Crystal record: LaCu2Au (P4/mmm)

This crystal was built from LaPd2Au (P4/mmm) by replacing Pd by Cu.

We optimised the atoms and lattice with plane-wave r2SCAN, keeping the symmetry. For comparison we relaxed it with the hybrid HSE06, PBEsol and r2SCAN+D3(BJ)-ATM+SOC.

Computing times, on virtual CPUs of a shared AMD EPYC server
Method | k-points | One run
r2SCAN | 10×10×10 | 42 s on 1 CPU
PBEsol | 10×10×10 | 32 s on 1 CPU
r2SCAN+D3(BJ)-ATM+SOC | 10×10×10 | 78 s on 1 CPU
HSE06 | 8×8×8 | 41 s on 4 CPUs
One run is the wall time to compute the 4-atom cell from scratch, at fixed geometry with those k-points, plus any analysis of its bands, orbitals and charges, which differs between methods.

A machine-learned potential finds that this structure, once disturbed, distorts and gains at least 299 meV per atom. The Fermi velocity is from interpolated bands, which at times puts it 10 to 20% too low. HSE06 tends to make a metal's bands too wide and its moments too large, so a GGA is often nearer to measurement. The density of states is a broadened average over interpolated bands, and can be 20% or more from the value at the Fermi level itself.

Tetragonal, P4/mmm (No. 123), with a = 4.312 Å, c = 4.359 Å
Cu 2e (0, 1/2, 1/2)
La 1a (0, 0, 0)
Au 1c (1/2, 1/2, 0)

At 0 K, r2SCAN finds it unstable, with imaginary vibration at the zone centre (down to 93i cm⁻¹).

Formation energy (eV/atom): r2SCAN gives 0.008, HSE06 gives −0.029, PBEsol gives 0.029, r2SCAN+D3(BJ)-ATM+SOC gives 0.028
Volume per atom (Å³): r2SCAN gives 20.26, HSE06 gives 21.01, PBEsol gives 19.36, r2SCAN+D3(BJ)-ATM+SOC gives 19.87
Bulk modulus (GPa): HSE06 gives 62, PBEsol gives 79
Density of states at E_F (states/eV per atom): r2SCAN gives 0.54, HSE06 gives 0.48, PBEsol gives 0.61, r2SCAN+D3(BJ)-ATM+SOC gives 0.58
Shear modulus (GPa): HSE06 gives 10, PBEsol gives 7
Debye temperature from elasticity (K): HSE06 gives 126, PBEsol gives 107
Highest phonon at Γ (cm⁻¹): r2SCAN gives 144, HSE06 gives 139, PBEsol gives 152
Mean Fermi velocity (10⁵ m/s): r2SCAN gives 5.4, HSE06 gives 6.1, PBEsol gives 4.7, r2SCAN+D3(BJ)-ATM+SOC gives 4.9

It has no band gap in r2SCAN. It has none in HSE06 either.